Relaxed structures: SiGe

Hydrostatic pressure was applied to SiGe. The atoms and the lattice relaxed at each pressure.

SiGe (F-43m), relaxed in LDA (Quantum ESPRESSO):
{"group": "F-43m", "cell": {"a": 5.496}, "sites": [["Ge", "4d", 0.25, 0.25, 0.75], ["Si", "4a", 0, 0, 0]]}

SiGe (F-43m), at 1 GPa, relaxed in LDA (Quantum ESPRESSO):
{"group": "F-43m", "cell": {"a": 5.475}, "sites": [["Ge", "4d", 0.25, 0.25, 0.75], ["Si", "4a", 0, 0, 0]]}

SiGe (F-43m), at 2 GPa, relaxed in LDA (Quantum ESPRESSO):
{"group": "F-43m", "cell": {"a": 5.456}, "sites": [["Ge", "4d", 0.25, 0.25, 0.75], ["Si", "4a", 0, 0, 0]]}

SiGe (F-43m), at 3 GPa, relaxed in LDA (Quantum ESPRESSO):
{"group": "F-43m", "cell": {"a": 5.437}, "sites": [["Ge", "4d", 0.25, 0.25, 0.75], ["Si", "4a", 0, 0, 0]]}

SiGe (F-43m), at 4 GPa, relaxed in LDA (Quantum ESPRESSO):
{"group": "F-43m", "cell": {"a": 5.418}, "sites": [["Ge", "4d", 0.25, 0.25, 0.75], ["Si", "4a", 0, 0, 0]]}
